Relaxed structures: Co6HfGe4

In Co6HfGe4, a fraction x of the Co atoms was replaced by Pd. Every composition used one cell of 11 atoms with 6 of these sites, and the atoms and the lattice relaxed.

Co6HfGe4 (P-6m2), relaxed in HISS:
{"group": "P-6m2", "cell": {"a": 6.655, "c": 3.505}, "sites": [["Co", "3j", 0.5344, 0.0689, 0], ["Co", "3k", 0.2013, 0.4027, 0.5], ["Ge", "1c", "1/3", "2/3", 0], ["Ge", "3k", 0.3885, 0.1942, 0.5], ["Hf", "1a", 0, 0, 0]]}

Co5PdHfGe4 (Amm2), relaxed in PBEsol:
{"group": "Amm2", "cell": {"a": 3.601, "b": 6.808, "c": 11.686}, "sites": [["Co", "2b", 0.5, 0, 0.2084], ["Co", "4d", 0, 0.1997, 0.7369], ["Co", "4e", 0.5, 0.2049, 0.3998], ["Ge", "2a", 0, 0, 0.3304], ["Ge", "2b", 0.5, 0, 0.8008], ["Ge", "4e", 0.5, 0.2308, 0.5984], ["Hf", "2a", 0, 0, 0.9867], ["Pd", "2a", 0, 0, 0.537]]}

Co5PdHfGe4 (Amm2), relaxed in HSE06:
{"group": "Amm2", "cell": {"a": 3.587, "b": 6.812, "c": 11.716}, "sites": [["Co", "2b", 0.5, 0, 0.2086], ["Co", "4d", 0, 0.2031, 0.7384], ["Co", "4e", 0.5, 0.2063, 0.4], ["Ge", "2a", 0, 0, 0.3293], ["Ge", "2b", 0.5, 0, 0.7983], ["Ge", "4e", 0.5, 0.2298, 0.5998], ["Hf", "2a", 0, 0, 0.9862], ["Pd", "2a", 0, 0, 0.5346]]}

Co5PdHfGe4 (Amm2), relaxed in HISS:
{"group": "Amm2", "cell": {"a": 3.559, "b": 6.788, "c": 11.65}, "sites": [["Co", "2b", 0.5, 0, 0.2082], ["Co", "4d", 0, 0.2037, 0.7383], ["Co", "4e", 0.5, 0.2054, 0.3997], ["Ge", "2a", 0, 0, 0.3283], ["Ge", "2b", 0.5, 0, 0.7984], ["Ge", "4e", 0.5, 0.2298, 0.6001], ["Hf", "2a", 0, 0, 0.988], ["Pd", "2a", 0, 0, 0.5341]]}

Co3Pd3HfGe4 (Pm), relaxed in PBEsol:
{"group": "Pm", "cell": {"a": 7.011, "b": 3.629, "c": 7.023, "beta": 119.52}, "sites": [["Co", "1a", 0.522, 0, 0.0603], ["Co", "1b", 0.1838, 0.5, 0.3711], ["Co", "1b", 0.2042, 0.5, 0.7978], ["Ge", "1a", 0.3222, 0, 0.667], ["Ge", "1b", 0.3809, 0.5, 0.1744], ["Ge", "1b", 0.7979, 0.5, 0.1874], ["Ge", "1b", 0.8352, 0.5, 0.6468], ["Hf", "1a", 0.0321, 0, 0.0439], ["Pd", "1a", 0.5268, 0, 0.4583], ["Pd", "1a", 0.9281, 0, 0.4596], ["Pd", "1b", 0.6002, 0.5, 0.8002]]}

Co3Pd3HfGe4 (Pm), relaxed in HSE06:
{"group": "Pm", "cell": {"a": 7.05, "b": 3.616, "c": 7.063, "beta": 119.65}, "sites": [["Co", "1a", 0.5185, 0, 0.0577], ["Co", "1b", 0.1784, 0.5, 0.3612], ["Co", "1b", 0.2043, 0.5, 0.7968], ["Ge", "1a", 0.3249, 0, 0.6698], ["Ge", "1b", 0.382, 0.5, 0.1723], ["Ge", "1b", 0.7937, 0.5, 0.189], ["Ge", "1b", 0.8364, 0.5, 0.6467], ["Hf", "1a", 0.0335, 0, 0.0488], ["Pd", "1a", 0.5256, 0, 0.4583], ["Pd", "1a", 0.932, 0, 0.464], ["Pd", "1b", 0.6042, 0.5, 0.8021]]}

Co3Pd3HfGe4 (Pm), relaxed in HISS:
{"group": "Pm", "cell": {"a": 7.014, "b": 3.602, "c": 7.024, "beta": 119.63}, "sites": [["Co", "1a", 0.5157, 0, 0.056], ["Co", "1b", 0.1774, 0.5, 0.3597], ["Co", "1b", 0.2053, 0.5, 0.7961], ["Ge", "1a", 0.3256, 0, 0.6703], ["Ge", "1b", 0.3816, 0.5, 0.1713], ["Ge", "1b", 0.7923, 0.5, 0.1899], ["Ge", "1b", 0.8379, 0.5, 0.6476], ["Hf", "1a", 0.0336, 0, 0.0493], ["Pd", "1a", 0.5256, 0, 0.458], ["Pd", "1a", 0.9332, 0, 0.4657], ["Pd", "1b", 0.6052, 0.5, 0.8027]]}

CoPd5HfGe4 (Amm2), relaxed in PBEsol:
{"group": "Amm2", "cell": {"a": 3.697, "b": 7.288, "c": 12.34}, "sites": [["Co", "2b", 0.5, 0, 0.1899], ["Ge", "2a", 0, 0, 0.3224], ["Ge", "2b", 0.5, 0, 0.8168], ["Ge", "4e", 0.5, 0.2263, 0.5949], ["Hf", "2a", 0, 0, 0.0203], ["Pd", "2a", 0, 0, 0.533], ["Pd", "4d", 0, 0.1988, 0.7308], ["Pd", "4e", 0.5, 0.2039, 0.3997]]}

CoPd5HfGe4 (Amm2), relaxed in HSE06:
{"group": "Amm2", "cell": {"a": 3.63, "b": 7.347, "c": 12.595}, "sites": [["Co", "2b", 0.5, 0, 0.8125], ["Ge", "2a", 0, 0, 0.6769], ["Ge", "2b", 0.5, 0, 0.1845], ["Ge", "4e", 0.5, 0.2284, 0.4048], ["Hf", "2a", 0, 0, 0.9844], ["Pd", "2a", 0, 0, 0.4657], ["Pd", "4d", 0, 0.2009, 0.2689], ["Pd", "4e", 0.5, 0.2089, 0.5976]]}

CoPd5HfGe4 (Amm2), relaxed in HISS:
{"group": "Amm2", "cell": {"a": 3.602, "b": 7.324, "c": 12.591}, "sites": [["Co", "2b", 0.5, 0, 0.8125], ["Ge", "2a", 0, 0, 0.6769], ["Ge", "2b", 0.5, 0, 0.1852], ["Ge", "4e", 0.5, 0.2298, 0.4046], ["Hf", "2a", 0, 0, 0.9853], ["Pd", "2a", 0, 0, 0.4653], ["Pd", "4d", 0, 0.2018, 0.269], ["Pd", "4e", 0.5, 0.2099, 0.5972]]}

Pd6HfGe4 (P-6m2), relaxed in HISS:
{"group": "P-6m2", "cell": {"a": 7.561, "c": 3.474}, "sites": [["Ge", "1c", "1/3", "2/3", 0], ["Ge", "3k", 0.368, 0.184, 0.5], ["Hf", "1a", 0, 0, 0], ["Pd", "3j", 0.535, 0.0701, 0], ["Pd", "3k", 0.1884, 0.3768, 0.5]]}
